Relaxed structures: Y2CdS4

Biaxial strain was applied to Y2CdS4 in the (001) plane. Positive strain is tensile. Indices refer to the conventional cell of the ordered crystal (Fd-3m). The atoms and the rest of the lattice relaxed, so that the only stress is the imposed one.

Y2CdS4 (Fd-3m), relaxed in r2SCAN (our DFT code):
{"group": "Fd-3m", "origin": 2, "cell": {"a": 11.249}, "sites": [["Cd", "8a", 0.125, 0.125, 0.125], ["S", "32e", 0.0069, 0.0069, 0.7431], ["Y", "16d", 0, 0, 0.5]]}

Y2CdS4 (Fd-3m), relaxed in LDA (SIESTA):
{"group": "Fd-3m", "origin": 2, "cell": {"a": 11.018}, "sites": [["Cd", "8b", 0.125, 0.125, 0.625], ["S", "32e", 0.0066, 0.0066, 0.2434], ["Y", "16c", 0, 0, 0]]}

Y2CdS4 (Fd-3m), -0.5% biaxial strain in the (001) plane, relaxed in r2SCAN (our DFT code):
{"group": "I4_1/amd", "origin": 2, "cell": {"a": 7.915, "c": 11.318}, "sites": [["Cd", "4b", 0, 0.25, 0.375], ["S", "16h", 0, 0.0122, 0.7582], ["Y", "8c", 0, 0, 0]]}

Y2CdS4 (Fd-3m), -0.5% biaxial strain in the (001) plane, relaxed in PBEsol (our DFT code):
{"group": "I4_1/amd", "origin": 2, "cell": {"a": 7.832, "c": 11.203}, "sites": [["Cd", "4b", 0, 0.25, 0.375], ["S", "16h", 0, 0.0117, 0.7581], ["Y", "8c", 0, 0, 0]]}

Y2CdS4 (Fd-3m), -0.5% biaxial strain in the (001) plane, relaxed in LDA (SIESTA):
{"group": "I4_1/amd", "origin": 2, "cell": {"a": 7.752, "c": 11.097}, "sites": [["Cd", "4b", 0, 0.25, 0.375], ["S", "16h", 0, 0.0113, 0.7582], ["Y", "8c", 0, 0, 0]]}

Y2CdS4 (Fd-3m), +0.5% biaxial strain in the (001) plane, relaxed in r2SCAN (our DFT code):
{"group": "I4_1/amd", "origin": 2, "cell": {"a": 7.994, "c": 11.178}, "sites": [["Cd", "4b", 0, 0.25, 0.375], ["S", "16h", 0, 0.0153, 0.7555], ["Y", "8c", 0, 0, 0]]}

Y2CdS4 (Fd-3m), +0.5% biaxial strain in the (001) plane, relaxed in PBEsol (our DFT code):
{"group": "I4_1/amd", "origin": 2, "cell": {"a": 7.911, "c": 11.06}, "sites": [["Cd", "4b", 0, 0.25, 0.375], ["S", "16h", 0, 0.0149, 0.7552], ["Y", "8c", 0, 0, 0]]}

Y2CdS4 (Fd-3m), +0.5% biaxial strain in the (001) plane, relaxed in LDA (SIESTA):
{"group": "I4_1/amd", "origin": 2, "cell": {"a": 7.83, "c": 10.934}, "sites": [["Cd", "4b", 0, 0.25, 0.375], ["S", "16h", 0, 0.015, 0.7548], ["Y", "8c", 0, 0, 0]]}

Y2CdS4 (Fd-3m), +1% biaxial strain in the (001) plane, relaxed in r2SCAN (our DFT code):
{"group": "I4_1/amd", "origin": 2, "cell": {"a": 8.034, "c": 11.105}, "sites": [["Cd", "4b", 0, 0.25, 0.375], ["S", "16h", 0, 0.0168, 0.754], ["Y", "8c", 0, 0, 0]]}

Y2CdS4 (Fd-3m), +1% biaxial strain in the (001) plane, relaxed in PBEsol (our DFT code):
{"group": "I4_1/amd", "origin": 2, "cell": {"a": 7.951, "c": 10.986}, "sites": [["Cd", "4b", 0, 0.25, 0.375], ["S", "16h", 0, 0.0165, 0.7537], ["Y", "8c", 0, 0, 0]]}

Y2CdS4 (Fd-3m), +1% biaxial strain in the (001) plane, relaxed in LDA (SIESTA):
{"group": "I4_1/amd", "origin": 2, "cell": {"a": 7.869, "c": 10.85}, "sites": [["Cd", "4b", 0, 0.25, 0.375], ["S", "16h", 0, 0.0168, 0.753], ["Y", "8c", 0, 0, 0]]}

Y2CdS4 (Fd-3m), +1% biaxial strain in the (001) plane, other dimensions held, relaxed in r2SCAN (our DFT code):
{"group": "I4_1/amd", "origin": 2, "cell": {"a": 8.034, "c": 11.25}, "sites": [["Cd", "4b", 0, 0.25, 0.375], ["S", "16h", 0, 0.0156, 0.756], ["Y", "8c", 0, 0, 0]]}

Y2CdS4 (Fd-3m), +1% biaxial strain in the (001) plane, other dimensions held, relaxed in PBEsol (our DFT code):
{"group": "I4_1/amd", "origin": 2, "cell": {"a": 7.951, "c": 11.132}, "sites": [["Cd", "4b", 0, 0.25, 0.375], ["S", "16h", 0, 0.0152, 0.7557], ["Y", "8c", 0, 0, 0]]}

Y2CdS4 (Fd-3m), +1% biaxial strain in the (001) plane, other dimensions held, relaxed in LDA (SIESTA):
{"group": "I4_1/amd", "origin": 2, "cell": {"a": 7.869, "c": 11.018}, "sites": [["Cd", "4b", 0, 0.25, 0.375], ["S", "16h", 0, 0.015, 0.7555], ["Y", "8c", 0, 0, 0]]}
